Crystal record: Ca3AlN3 (Cmcm)

Ca3AlN3 was derived from Ca3MnN3 (Cmcm) by replacing Mn by Al.

VASP relaxed the cell in PBEsol, with PBE PAW potentials (N, Al, Ca_sv), a 520 eV cutoff, Gaussian smearing of 0.1 eV. That geometry also served for the hybrid HSE06 (VASP) and r2SCAN (VASP). A copy was also relaxed with the machine-learned potential SevenNet-l3i5.

Computing times, on virtual CPUs of a shared Intel Xeon server
Method | k-points | One run
PBEsol (VASP) | 5×5×6 | 2.8 min on 2 CPUs
r2SCAN (VASP) | 5×5×6 | 4.9 min on 4 CPUs
HSE06 (VASP) | 3×3×4 | 9.9 min on 16 CPUs
SevenNet-l3i5 | n/a | under 1 s on 1 CPU
One run is the wall time to compute the 14-atom cell from scratch, at fixed geometry with those k-points, plus any analysis of its bands, orbitals and charges, which differs between methods.

The crystal is orthorhombic (Cmcm). Its primitive cell in extended XYZ format, in Å:
14
Lattice="4.2587 -5.1219 0 4.2587 5.1219 0 0 0 4.9715" pbc="T T T"
N 4.259 3.869 3.729
N 4.259 -3.869 1.243
N 5.963 1.305 3.729
N 2.554 -1.305 1.243
N 5.963 -1.305 1.243
N 2.554 1.305 3.729
Ca 4.259 -4.07 3.729
Ca 4.259 4.07 1.243
Ca 6.199 -1.202 3.729
Ca 2.319 1.202 1.243
Ca 6.199 1.202 1.243
Ca 2.319 -1.202 3.729
Al 4.259 1.99 3.729
Al 4.259 -1.99 1.243

Ca has 5 N at 2.30 to 2.69 Å; Al has 3 N at 1.84 to 1.88 Å.

Property | Method and value
Band gap (eV) | PBEsol gives 0.21, HSE06 gives 1.11, r2SCAN gives 0.57
Formation energy (eV/atom) | PBEsol gives −1.044, SevenNet-l3i5 gives −0.969
Volume per atom (Å³) | PBEsol gives 15.49, SevenNet-l3i5 gives 15.94
Bulk modulus (GPa) | SevenNet-l3i5 gives 78
Harmonic-mean electron mass (m_e) | r2SCAN gives 0.242
Harmonic-mean hole mass (m_e) | r2SCAN gives 0.97

At 0 K, SevenNet-l3i5 finds no imaginary vibration in a supercell of 28 atoms.